Relaxed structures: AuSn4

In AuSn4, every Au atom was replaced by Co or Ag. Each began in the structure of AuSn4, and the atoms and the lattice relaxed within its symmetry.

AuSn4 (Ccce), relaxed in PBEsol:
{"group": "Ccce", "origin": 2, "cell": {"a": 6.49, "b": 11.764, "c": 6.523}, "sites": [["Au", "4b", 0, 0.25, 0.75], ["Sn", "16i", 0.1629, 0.1195, 0.0828]]}

AuSn4 (Ccce), relaxed in HISS:
{"group": "Ccce", "origin": 2, "cell": {"a": 6.533, "b": 11.748, "c": 6.525}, "sites": [["Au", "4b", 0, 0.25, 0.75], ["Sn", "16i", 0.1632, 0.1197, 0.0854]]}

CoSn4 (Ccce), relaxed in PBEsol:
{"group": "Ccce", "origin": 2, "cell": {"a": 6.182, "b": 11.445, "c": 6.11}, "sites": [["Co", "4b", 0, 0.25, 0.75], ["Sn", "16i", 0.1831, 0.1255, 0.0663]]}

CoSn4 (Ccce), relaxed in r2SCAN:
{"group": "Ccce", "origin": 2, "cell": {"a": 6.205, "b": 11.688, "c": 6.135}, "sites": [["Co", "4b", 0, 0.25, 0.75], ["Sn", "16i", 0.1957, 0.1243, 0.0552]]}

CoSn4 (Ccce), relaxed in HISS:
{"group": "Ccce", "origin": 2, "cell": {"a": 6.146, "b": 11.503, "c": 6.045}, "sites": [["Co", "4b", 0, 0.25, 0.75], ["Sn", "16i", 0.1926, 0.1238, 0.0578]]}

CoSn4 (Ccce), relaxed in HSE06:
{"group": "Ccce", "origin": 2, "cell": {"a": 6.183, "b": 11.541, "c": 6.089}, "sites": [["Co", "4b", 0, 0.25, 0.75], ["Sn", "16i", 0.1887, 0.1243, 0.0611]]}

AgSn4 (Ccce), relaxed in PBEsol:
{"group": "Ccce", "origin": 2, "cell": {"a": 6.517, "b": 11.635, "c": 6.582}, "sites": [["Ag", "4b", 0, 0.25, 0.75], ["Sn", "16i", 0.1609, 0.1196, 0.0822]]}

AgSn4 (Ccce), relaxed in HISS:
{"group": "Ccce", "origin": 2, "cell": {"a": 6.63, "b": 11.52, "c": 6.641}, "sites": [["Ag", "4b", 0, 0.25, 0.75], ["Sn", "16i", 0.1593, 0.1199, 0.0859]]}

AgSn4 (Ccce), relaxed in HSE06:
{"group": "Ccce", "origin": 2, "cell": {"a": 6.63, "b": 11.586, "c": 6.666}, "sites": [["Ag", "4b", 0, 0.25, 0.75], ["Sn", "16i", 0.1591, 0.12, 0.0845]]}

CoSn4 (Ccce), held on the lattice of AuSn4, relaxed in PBEsol:
{"group": "Ccce", "origin": 2, "cell": {"a": 6.491, "b": 11.764, "c": 6.523}, "sites": [["Co", "4b", 0, 0.25, 0.75], ["Sn", "16i", 0.1882, 0.1296, 0.0641]]}

CoSn4 (Ccce), held on the lattice of AuSn4, relaxed in HISS:
{"group": "Ccce", "origin": 2, "cell": {"a": 6.536, "b": 11.746, "c": 6.524}, "sites": [["Co", "4b", 0, 0.25, 0.75], ["Sn", "16i", 0.2189, 0.1254, 0.0298]]}

CoSn4 (Ccce), held on the lattice of AuSn4, relaxed in HSE06:
{"group": "Ccce", "origin": 2, "cell": {"a": 6.558, "b": 11.791, "c": 6.56}, "sites": [["Co", "4b", 0, 0.25, 0.75], ["Sn", "16i", 0.2023, 0.1269, 0.0475]]}
